CsNaGeAs2 (Ima2)

This crystal was modelled from KNaGeAs2 (Ima2; itself made from K2GeAs2 by substitution) by replacing K by Cs.

Method
Structure relaxed by PBE in the program GPAW. Also run on that structure: the hybrid HSE06@PBE (GPAW) and MS2 (VASP). Relaxed separately: the machine-learned potential PET-OMat-S.

Computing times, on virtual CPUs of a shared server
Method | k-points | One run
PBE (GPAW) | 5×5×5 | 4.3 min on 2 CPUs
MS2 (VASP) | 5×5×5 | not given
HSE06@PBE (GPAW) | 3×3×3 | 3.8 min on 4 CPUs
PET-OMat-S | n/a | under 1 s on 1 CPU
One run is the wall time to compute the 10-atom cell from scratch, at fixed geometry with those k-points, plus any analysis of its bands, orbitals and charges, which differs between methods.

An atom moved by 0.8 Å as the cell relaxed, so its bonds may not be those that it was built with. The cell's proportions changed by 23% as it relaxed. A machine-learned potential finds that this structure, once disturbed, distorts and gains at least 52 meV per atom.

Structure
The crystal is orthorhombic, Ima2 (No. 46), with a = 6.631 Å, b = 6.790 Å, c = 15.896 Å. Its sites are Na 4b (1/4, 0.609, 0.1583); Cs 4b (1/4, 0.300, 0.4053); Ge 4a (0, 0, 0.2308); As 4b (1/4, 0.166, 0.1381), 4b (3/4, 0.189, 0.3175). Cs has 5 As at 3.60 to 3.74 and 2 Ge at 3.82 Å.

Stability
At 0 K, PET-OMat-S finds it unstable, with imaginary vibration at the zone centre (down to 38i cm⁻¹).

Properties
Property | Method and value
Band gap (eV) | PBE gives 0.77, HSE06@PBE gives 1.35, MS2 gives 1.12
Formation energy (eV/atom) | PBE gives −0.332, PET-OMat-S gives −0.326
Volume per atom (Å³) | PBE gives 35.78, PET-OMat-S gives 35.81
Harmonic-mean electron mass (m_e) | PBE gives 0.193

In PBE the gap is indirect; the valence edge is mainly As p. Local-orbital LDA in the program SIESTA disagrees on the volume per atom, giving 32.01 Å³.